Tetragonal Zr3TiPt4Pd8 from first principles

Zr3TiPt4Pd8 was built from ZrPtPd2 (P4/mmm) by replacing 25% of the Zr by Ti in an ordered pattern.

Our DFT code relaxed the cell in r2SCAN, with our DFT code's soft PAW datasets, plane waves to 500 eV, Gaussian smearing of 0.1 eV. A copy was also relaxed with the hybrid HSE06 (our DFT code), PBEsol (our DFT code) and the machine-learned potential PET-OMAD-S.

Computing times, on virtual CPUs of a shared AMD EPYC server
Method | k-points | One run
r2SCAN (our DFT code) | 5×5×5 | 97 s on 1 CPU
PBEsol (our DFT code) | 5×5×5 | 51 s on 1 CPU
MS-B86bl (VASP) | 5×5×5 | not given
r2SCAN+SOC (our DFT code) | 5×5×5 | 1.9 min on 4 CPUs
HSE06 (our DFT code) | 5×5×5 | 1.9 min on 8 CPUs
HISS (our DFT code) | 5×5×5 | 1.9 min on 8 CPUs
PET-OMAD-S | n/a | under 1 s on 1 CPU
One run is the wall time to compute the 16-atom cell from scratch, at fixed geometry with those k-points, plus any analysis of its bands, orbitals and charges, which differs between methods.

HSE06 tends to make a metal's bands too wide and its moments too large, so a GGA is often nearer to measurement. The density of states is a broadened average over interpolated bands, and can be 20% or more from the value at the Fermi level itself. A review of the runs doubts the density of states, as the average over energy may be far from the value at the Fermi level itself, and can even change the other way.

{"space_group": "I4/mmm (No. 139)", "abc_angstrom": [7.915, 7.915, 8.056], "angles": [90, 90, 90], "sites": [["Ti", "2a", 0, 0, 0], ["Zr", "4c", 0, 0.5, 0], ["Zr", "2b", 0, 0, 0.5], ["Pd", "16n", 0, 0.248, 0.2488], ["Pt", "8h", 0.2466, 0.2466, 0]]}

Formation energy (eV/atom): r2SCAN gives −0.901, HSE06 gives −1.025, PBEsol gives −0.887, PET-OMAD-S gives −0.887
Volume per atom (Å³): r2SCAN gives 15.77, HSE06 gives 15.66, PBEsol gives 15.45, PET-OMAD-S gives 15.43
Bulk modulus (GPa): PBEsol gives 217, PET-OMAD-S gives 193
Density of states within 0.4 eV of E_F (states/eV per atom): r2SCAN gives 0.49, HSE06 gives 0.33, PBEsol gives 0.51
Shear modulus (GPa): PBEsol gives 104, PET-OMAD-S gives 93
Debye temperature from elasticity (K): PBEsol gives 375, PET-OMAD-S gives 355

It has no band gap in r2SCAN. It has none in HSE06 or HISS either. The force field EAM disagrees on the shear modulus, giving 26 GPa.

At 0 K, PBEsol finds no imaginary vibration at the zone centre.